Relaxed structures: Al2Ga3P5

Films of Al2Ga3P5 with (100) faces were cut to different thicknesses. Each has the bulk's composition, and bare surfaces. Indices refer to the conventional cell of the ordered crystal (I-4m2). On the cubic axes of the simpler crystal in which Ga and Al aren't told apart, (100) is of the type {110}. The in-plane lattice was held at the bulk's, and all atoms relaxed.

The (100) surface of Al2Ga3P5 (I-4m2), 3.9 Å film, relaxed in PBE (Quantum ESPRESSO):
20
Lattice="3.8973 0 0 0 27.5216 0 0 0 14.947" pbc="T T F"
P 0 20.773 6.037
P 0 4.58 6.257
P 0 9.611 6.412
P 0 26.309 6.437
P 0 15.504 6.452
Al 1.949 21.669 6.978
Ga 1.949 10.637 7.217
Al 1.949 5.396 7.275
Ga 1.949 16.457 7.35
Ga 1.949 27.314 7.257
Ga 0 2.697 7.598
Ga 0 13.553 7.69
Al 0 19.157 7.672
Ga 0 24.397 7.73
Al 0 7.909 7.969
P 1.949 1.743 8.495
P 1.949 12.548 8.51
P 1.949 23.372 8.535
P 1.949 18.34 8.69
P 1.949 7.012 8.91

The (100) surface of Al2Ga3P5 (I-4m2), 5.8 Å film, relaxed in PBE (Quantum ESPRESSO):
30
Lattice="3.8973 0 0 0 27.5216 0 0 0 16.894" pbc="T T F"
P 0 4.131 6.287
P 0 9.604 6.314
P 0 15.133 6.29
P 0 20.651 6.315
P 0 26.137 6.29
Al 1.949 5.291 6.845
Ga 1.949 16.324 6.845
Ga 1.949 27.329 6.841
Ga 1.949 10.789 6.866
Al 1.949 21.808 6.867
P 1.949 1.571 8.447
Ga 0 2.995 8.447
P 1.949 7.047 8.447
Al 0 8.456 8.447
P 1.949 12.577 8.447
Ga 0 13.998 8.447
P 1.949 18.095 8.447
Al 0 19.505 8.447
P 1.949 23.582 8.447
Ga 0 25.004 8.447
Al 1.949 5.291 10.049
Ga 1.949 10.789 10.028
Ga 1.949 16.324 10.049
Al 1.949 21.808 10.027
Ga 1.949 27.329 10.053
P 0 4.131 10.607
P 0 9.604 10.58
P 0 15.133 10.604
P 0 20.651 10.579
P 0 26.137 10.604

The (100) surface of Al2Ga3P5 (I-4m2), 7.8 Å film, relaxed in PBE (Quantum ESPRESSO):
40
Lattice="3.8973 0 0 0 27.5216 0 0 0 18.8411" pbc="T T F"
P 0 4.124 6.296
P 0 9.597 6.295
P 0 15.134 6.261
P 0 20.655 6.285
P 0 26.134 6.306
Ga 1.949 10.731 6.947
Ga 1.949 16.273 6.922
Al 1.949 5.23 6.966
Al 1.949 21.749 6.962
Ga 1.949 27.275 6.961
Ga 0 2.897 8.348
Al 0 8.38 8.338
Ga 0 13.9 8.31
Al 0 19.415 8.307
Ga 0 24.903 8.356
P 1.949 1.511 8.513
P 1.949 7 8.505
P 1.949 12.515 8.469
P 1.949 18.039 8.471
P 1.949 23.513 8.503
P 0 9.753 10.338
P 0 15.272 10.328
P 0 20.761 10.336
P 0 4.278 10.37
P 0 26.276 10.372
Ga 1.949 0.139 10.531
Al 1.949 5.654 10.534
Ga 1.949 11.143 10.485
Ga 1.949 16.658 10.493
Al 1.949 22.141 10.503
Ga 0 2.512 11.919
Al 0 7.988 11.879
Ga 0 13.514 11.88
Al 0 18.991 11.875
Ga 0 24.492 11.894
P 1.949 12.373 12.536
P 1.949 17.885 12.545
P 1.949 23.358 12.546
P 1.949 1.374 12.58
P 1.949 6.894 12.556
